Relaxed structures: Ba2ZrTiO6

Hydrostatic pressure was applied to Ba2ZrTiO6. The atoms and the lattice relaxed at each pressure.

Ba2ZrTiO6 (Fm-3m), at 5 GPa, relaxed in PBE (VASP):
{"group": "Fm-3m", "cell": {"a": 8.179}, "sites": [["Ba", "8c", 0.25, 0.25, 0.25], ["O", "24e", 0, 0, 0.2429], ["Ti", "4a", 0, 0, 0], ["Zr", "4b", 0, 0, 0.5]]}

Ba2ZrTiO6 (Fm-3m), at 10 GPa, relaxed in PBE (VASP):
{"group": "Fm-3m", "cell": {"a": 8.106}, "sites": [["Ba", "8c", 0.25, 0.25, 0.25], ["O", "24e", 0, 0, 0.2428], ["Ti", "4a", 0, 0, 0], ["Zr", "4b", 0, 0, 0.5]]}

Ba2ZrTiO6 (Fm-3m), at 15 GPa, relaxed in PBE (VASP):
{"group": "Fm-3m", "cell": {"a": 8.042}, "sites": [["Ba", "8c", 0.25, 0.25, 0.25], ["O", "24e", 0, 0, 0.2427], ["Ti", "4a", 0, 0, 0], ["Zr", "4b", 0, 0, 0.5]]}

Ba2ZrTiO6 (Fm-3m), at 20 GPa, relaxed in PBE (VASP):
{"group": "Fm-3m", "cell": {"a": 7.984}, "sites": [["Ba", "8c", 0.25, 0.25, 0.25], ["O", "24e", 0, 0, 0.2427], ["Ti", "4a", 0, 0, 0], ["Zr", "4b", 0, 0, 0.5]]}
